Relaxed structures: PbTiBr6

Sheets with different numbers of (0001) layers were taken from layered PbTiBr6, stacked as in the bulk. Indices refer to the conventional cell of the ordered crystal (R3). Each sheet stands free in vacuum, and its atoms and in-plane lattice relaxed.

A sheet of PbTiBr6 (R3), 1 layer, relaxed in PBE+D3(BJ) (GPAW):
8
Lattice="7.0474 0 0 -3.5237 6.1032 0 0 0 15.9691" pbc="T T F"
Br -0.954 2.263 6.458
Br 2.041 4.145 6.458
Br -1.086 5.798 6.458
Pb 3.524 2.034 7.957
Ti 0 4.069 7.957
Br 0.954 2.263 9.457
Br -2.041 4.145 9.457
Br 1.086 5.798 9.457

A sheet of PbTiBr6 (R3), 2 layers, relaxed in PBE+D3(BJ) (GPAW):
16
Lattice="7.0447 0 0 -3.5224 6.1009 0 0 0 21.8707" pbc="T T F"
Br -0.957 2.26 6.447
Br 2.043 4.142 6.447
Br -1.087 5.799 6.447
Pb 3.522 2.034 7.942
Ti 0 4.067 7.951
Br 0.951 2.264 9.441
Br -2.038 4.145 9.441
Br 1.087 5.793 9.441
Br 2.03 0.289 12.419
Br 5.779 1.614 12.419
Br 2.758 4.198 12.419
Pb 0 4.067 13.656
Ti 0 0 13.882
Br 0.886 1.843 15.393
Br -2.369 4.412 15.393
Br 1.483 5.947 15.393

A sheet of PbTiBr6 (R3), 4 layers, relaxed in PBE+D3(BJ) (GPAW):
32
Lattice="7.0415 0 0 -3.5207 6.0981 0 0 0 33.674" pbc="T T F"
Br -0.927 2.244 6.423
Br 2.041 4.173 6.423
Br -1.114 5.779 6.423
Pb 3.521 2.033 7.876
Ti 0 4.065 7.928
Br 0.98 2.276 9.417
Br -2.04 4.111 9.417
Br 1.06 5.809 9.417
Br 2.036 0.242 12.388
Br 5.814 1.642 12.388
Br 2.712 4.214 12.388
Pb 0 4.065 13.677
Ti 0 0 13.864
Br 0.948 1.812 15.359
Br -2.426 4.371 15.359
Br 1.478 6.014 15.359
Br 2.693 0.16 18.309
Br 5.557 2.252 18.309
Br 2.313 3.686 18.309
Pb 0 0 19.629
Ti 3.521 2.033 19.79
Br 4.595 0.294 21.286
Br 1.478 1.972 21.286
Br 4.489 3.832 21.286
Br -0.786 2.175 24.241
Br 2.029 4.33 24.241
Br -1.244 5.691 24.241
Pb 3.521 2.033 25.509
Ti 0 4.065 25.711
Br 1.129 2.36 27.22
Br -2.041 3.94 27.22
Br 0.912 5.896 27.22
